Relaxed structures: Sc5As3

One point defect at a time was put into Sc5As3: Sc vacancy (8-fold site); Sc vacancy (15-fold site). The perfect cell has 48 atoms. Its lattice was held, and the atoms relaxed.

A neutral Sc vacancy (8-fold site) in Sc5As3 (P63/mcm), 48-atom cell, relaxed in r2SCAN:
{"group": "R32", "cell": {"a": 13.737, "c": 17.062}, "sites": [["As", "18f", 0.0764, 0.2041, 0.4158], ["As", "18f", 0.0769, 0.2046, 0.7518], ["As", "18f", 0.0775, 0.2074, 0.0835], ["Sc", "3b", 0, 0, 0.5], ["Sc", "6c", 0, 0, 0.1556], ["Sc", "6c", 0, 0, 0.3311], ["Sc", "9d", 0, 0.3352, 0], ["Sc", "9e", 0, 0.3324, 0.5], ["Sc", "18f", 0.0833, 0.8335, 0.5846], ["Sc", "18f", 0.0833, 0.8333, 0.2485], ["Sc", "18f", 0.0837, 0.8347, 0.9178]]}

A neutral Sc vacancy (8-fold site) in Sc5As3 (P63/mcm), 48-atom cell, relaxed in PBEsol:
{"group": "R32", "cell": {"a": 13.618, "c": 16.819}, "sites": [["As", "18f", 0.0753, 0.2035, 0.4158], ["As", "18f", 0.0756, 0.2037, 0.752], ["As", "18f", 0.0763, 0.2067, 0.0829], ["Sc", "3b", 0, 0, 0.5], ["Sc", "6c", 0, 0, 0.1553], ["Sc", "6c", 0, 0, 0.331], ["Sc", "9d", 0, 0.3352, 0], ["Sc", "9e", 0, 0.3324, 0.5], ["Sc", "18f", 0.0831, 0.5835, 0.9152], ["Sc", "18f", 0.0832, 0.8332, 0.5845], ["Sc", "18f", 0.0835, 0.8341, 0.9177]]}

A neutral Sc vacancy (15-fold site) in Sc5As3 (P63/mcm), 48-atom cell, relaxed in r2SCAN:
47
Lattice="3.9656 6.8686 -5.6872 3.9656 -6.8686 -5.6872 -7.9312 0 -5.6872" pbc="T T T"
Sc -0.957 -1.65 -15.626
Sc -0.957 1.65 -15.626
As -1.524 -2.658 -12.792
Sc 0.972 -1.682 -12.787
Sc -1.967 0 -12.781
Sc 0.972 1.682 -12.787
As -1.524 2.658 -12.792
As 3.056 0 -12.65
Sc -3.955 -2.335 -11.379
Sc -3.955 2.335 -11.379
As -2.434 -4.282 -9.957
As -3.036 0 -9.995
As -2.434 4.282 -9.957
As 1.503 -2.673 -9.941
Sc -1.001 -1.738 -9.943
Sc 1.969 0 -9.918
As 4.865 0 -9.909
Sc -1.001 1.738 -9.943
As 1.503 2.673 -9.941
Sc -0.062 -4.685 -8.525
Sc -3.945 -2.332 -8.542
Sc 3.974 -2.29 -8.525
Sc -3.945 2.332 -8.542
Sc 3.974 2.29 -8.525
Sc -0.062 4.685 -8.525
As -4.855 0 -7.266
As 2.428 -4.232 -7.13
As -1.532 -2.651 -7.091
Sc 0.991 -1.733 -7.115
Sc -1.968 0 -7.138
As 3.047 0 -7.098
Sc 0.991 1.733 -7.115
As -1.532 2.651 -7.091
As 2.428 4.232 -7.13
Sc 0.011 -4.572 -5.679
Sc -4.017 -2.179 -5.695
Sc -4.017 2.179 -5.695
Sc 0.011 4.572 -5.679
As 1.538 -2.65 -4.272
Sc -0.974 -1.72 -4.291
As -2.988 0 -4.265
Sc 2.007 0 -4.302
Sc -0.974 1.72 -4.291
As 1.538 2.65 -4.272
Sc 0.979 -1.67 -1.419
Sc -1.962 0 -1.412
Sc 0.979 1.67 -1.419

A neutral Sc vacancy (15-fold site) in Sc5As3 (P63/mcm), 48-atom cell, relaxed in PBEsol:
47
Lattice="3.9313 6.8092 -5.6062 3.9313 -6.8092 -5.6062 -7.8626 0 -5.6062" pbc="T T T"
Sc -0.954 -1.642 -15.408
Sc -0.954 1.642 -15.408
As -1.518 -2.644 -12.612
Sc 0.962 -1.667 -12.602
Sc -1.951 0 -12.597
Sc 0.962 1.667 -12.602
As -1.518 2.644 -12.612
As 3.042 0 -12.476
Sc -3.92 -2.314 -11.216
Sc -3.92 2.314 -11.216
As -2.406 -4.239 -9.817
As 1.498 -2.66 -9.801
Sc -0.991 -1.72 -9.801
As -3.027 0 -9.846
Sc 1.946 0 -9.774
As 4.808 0 -9.774
Sc -0.991 1.72 -9.801
As 1.498 2.66 -9.801
As -2.406 4.239 -9.817
Sc -0.055 -4.636 -8.403
Sc -3.909 -2.314 -8.422
Sc 3.936 -2.272 -8.403
Sc -3.909 2.314 -8.422
Sc 3.936 2.272 -8.403
Sc -0.055 4.636 -8.403
As -4.799 0 -7.158
As 2.402 -4.185 -7.025
As -1.523 -2.64 -6.992
Sc 0.98 -1.713 -7.011
Sc -1.948 0 -7.028
As 3.036 0 -6.997
Sc 0.98 1.713 -7.011
As -1.523 2.64 -6.992
As 2.402 4.185 -7.025
Sc 0.007 -4.531 -5.596
Sc -3.974 -2.168 -5.615
Sc -3.974 2.168 -5.615
Sc 0.007 4.531 -5.596
As 1.532 -2.639 -4.208
Sc -0.964 -1.702 -4.225
As -2.975 0 -4.205
Sc 1.983 0 -4.241
Sc -0.964 1.702 -4.225
As 1.532 2.639 -4.208
Sc 0.971 -1.654 -1.405
Sc -1.953 0 -1.4
Sc 0.971 1.654 -1.405
